Relaxed structures: TaAs

Shear strain was applied to TaAs between [001] and [110]. The strain is the decrease of the right angle between them, in hundredths of a radian. Only the atoms relaxed in the strained cells.

TaAs (I41md), relaxed in r2SCAN50 (VASP):
{"group": "I4_1md", "cell": {"a": 3.392, "c": 11.539}, "sites": [["As", "4a", 0, 0, 0.5826], ["Ta", "4a", 0, 0, 0.0001]]}

TaAs (I41md), +1.5% shear strain between [001] and [110], relaxed in r2SCAN (our DFT code):
{"group": "Cc", "cell": {"a": 4.863, "b": 4.863, "c": 6.322, "beta": 111.76}, "sites": [["As", "4a", 0.4567, 0.1229, 0.1654], ["Ta", "4a", 0.376, 0.3778, 0.5]]}

TaAs (I41md), +1.5% shear strain between [001] and [110], relaxed in PBEsol (our DFT code):
{"group": "Cc", "cell": {"a": 4.847, "b": 4.847, "c": 6.252, "beta": 111.95}, "sites": [["As", "4a", 0.4562, 0.1226, 0.1647], ["Ta", "4a", 0.3765, 0.3779, 0.5007]]}

TaAs (I41md), +1.5% shear strain between [001] and [110], relaxed in LDA (VASP):
{"group": "Cc", "cell": {"a": 4.827, "b": 4.827, "c": 6.229, "beta": 111.93}, "sites": [["As", "4a", 0.4562, 0.1226, 0.1647], ["Ta", "4a", 0.3765, 0.3779, 0.5007]]}

TaAs (I41md), +1.5% shear strain between [001] and [110], relaxed in vdW-DF2 (VASP):
{"group": "Cc", "cell": {"a": 5.011, "b": 5.011, "c": 6.533, "beta": 111.69}, "sites": [["As", "4a", 0.4568, 0.123, 0.1656], ["Ta", "4a", 0.3759, 0.3778, 0.4998]]}

TaAs (I41md), +1.5% shear strain between [001] and [110], relaxed in HSE06 (our DFT code):
{"group": "Cc", "cell": {"a": 4.855, "b": 4.855, "c": 6.282, "beta": 111.87}, "sites": [["As", "4a", 0.4563, 0.1228, 0.1651], ["Ta", "4a", 0.3764, 0.3781, 0.5003]]}

TaAs (I41md), +1.5% shear strain between [001] and [110], relaxed in r2SCAN50 (VASP):
{"group": "Cc", "cell": {"a": 4.797, "b": 4.797, "c": 6.217, "beta": 111.83}, "sites": [["As", "4a", 0.4553, 0.1227, 0.1653], ["Ta", "4a", 0.3774, 0.3795, 0.5001]]}

TaAs (I41md), +3% shear strain between [001] and [110], relaxed in r2SCAN (our DFT code):
{"group": "Cc", "cell": {"a": 4.863, "b": 4.863, "c": 6.289, "beta": 111.02}, "sites": [["As", "4a", 0.4557, 0.1208, 0.1654], ["Ta", "4a", 0.377, 0.3804, 0.5]]}

TaAs (I41md), +3% shear strain between [001] and [110], relaxed in PBEsol (our DFT code):
{"group": "Cc", "cell": {"a": 4.847, "b": 4.847, "c": 6.219, "beta": 111.21}, "sites": [["As", "4a", 0.4552, 0.1203, 0.1648], ["Ta", "4a", 0.3775, 0.3807, 0.5006]]}

TaAs (I41md), +3% shear strain between [001] and [110], relaxed in LDA (VASP):
{"group": "Cc", "cell": {"a": 4.828, "b": 4.827, "c": 6.196, "beta": 111.2}, "sites": [["As", "4a", 0.4552, 0.1203, 0.1648], ["Ta", "4a", 0.3775, 0.3806, 0.5006]]}

TaAs (I41md), +3% shear strain between [001] and [110], relaxed in vdW-DF2 (VASP):
{"group": "Cc", "cell": {"a": 5.011, "b": 5.011, "c": 6.498, "beta": 110.95}, "sites": [["As", "4a", 0.4559, 0.121, 0.1656], ["Ta", "4a", 0.3768, 0.3804, 0.4998]]}

TaAs (I41md), +3% shear strain between [001] and [110], relaxed in HSE06 (our DFT code):
{"group": "Cc", "cell": {"a": 4.856, "b": 4.855, "c": 6.249, "beta": 111.14}, "sites": [["As", "4a", 0.4554, 0.1206, 0.1652], ["Ta", "4a", 0.3773, 0.3807, 0.5002]]}

TaAs (I41md), +3% shear strain between [001] and [110], relaxed in r2SCAN50 (VASP):
{"group": "Cc", "cell": {"a": 4.798, "b": 4.797, "c": 6.184, "beta": 111.1}, "sites": [["As", "4a", 0.4547, 0.1207, 0.1654], ["Ta", "4a", 0.378, 0.3816, 0.5]]}

TaAs (I41md), +4.5% shear strain between [001] and [110], relaxed in r2SCAN (our DFT code):
{"group": "Cc", "cell": {"a": 4.864, "b": 4.863, "c": 6.256, "beta": 110.28}, "sites": [["As", "4a", 0.4548, 0.1187, 0.1655], ["Ta", "4a", 0.3779, 0.3828, 0.4999]]}

TaAs (I41md), +4.5% shear strain between [001] and [110], relaxed in PBEsol (our DFT code):
{"group": "Cc", "cell": {"a": 4.848, "b": 4.847, "c": 6.185, "beta": 110.47}, "sites": [["As", "4a", 0.4544, 0.118, 0.1649], ["Ta", "4a", 0.3783, 0.3831, 0.5005]]}

TaAs (I41md), +4.5% shear strain between [001] and [110], relaxed in LDA (VASP):
{"group": "Cc", "cell": {"a": 4.828, "b": 4.827, "c": 6.163, "beta": 110.46}, "sites": [["As", "4a", 0.4543, 0.118, 0.1648], ["Ta", "4a", 0.3784, 0.3831, 0.5006]]}

TaAs (I41md), +4.5% shear strain between [001] and [110], relaxed in vdW-DF2 (VASP):
{"group": "Cc", "cell": {"a": 5.012, "b": 5.011, "c": 6.464, "beta": 110.21}, "sites": [["As", "4a", 0.4551, 0.119, 0.1656], ["Ta", "4a", 0.3776, 0.3829, 0.4998]]}

TaAs (I41md), +4.5% shear strain between [001] and [110], relaxed in HSE06 (our DFT code):
{"group": "Cc", "cell": {"a": 4.857, "b": 4.855, "c": 6.215, "beta": 110.39}, "sites": [["As", "4a", 0.4546, 0.1185, 0.1653], ["Ta", "4a", 0.3781, 0.3831, 0.5001]]}

TaAs (I41md), +4.5% shear strain between [001] and [110], relaxed in r2SCAN50 (VASP):
{"group": "Cc", "cell": {"a": 4.798, "b": 4.797, "c": 6.151, "beta": 110.36}, "sites": [["As", "4a", 0.4541, 0.1188, 0.1654], ["Ta", "4a", 0.3786, 0.3837, 0.5]]}
